Relaxed structures: RuCo8

In RuCo8, every Co atom was replaced by Fe, Ni or Pt. Each began in the structure of RuCo8, and the atoms and the lattice relaxed within its symmetry.

RuNi8 (I4/mmm), spin-polarized, relaxed in PBEsol (VASP):
{"group": "I4/mmm", "cell": {"a": 7.435, "c": 3.506}, "sites": [["Ni", "8h", 0.1677, 0.1677, 0.5], ["Ni", "8i", 0, 0.3349, 0], ["Ru", "2a", 0, 0, 0]]}

RuPt8 (I4/mmm), relaxed in PBEsol (VASP):
{"group": "I4/mmm", "cell": {"a": 8.289, "c": 3.885}, "sites": [["Pt", "8h", 0.164, 0.164, 0.5], ["Pt", "8i", 0, 0.3303, 0], ["Ru", "2a", 0, 0, 0]]}
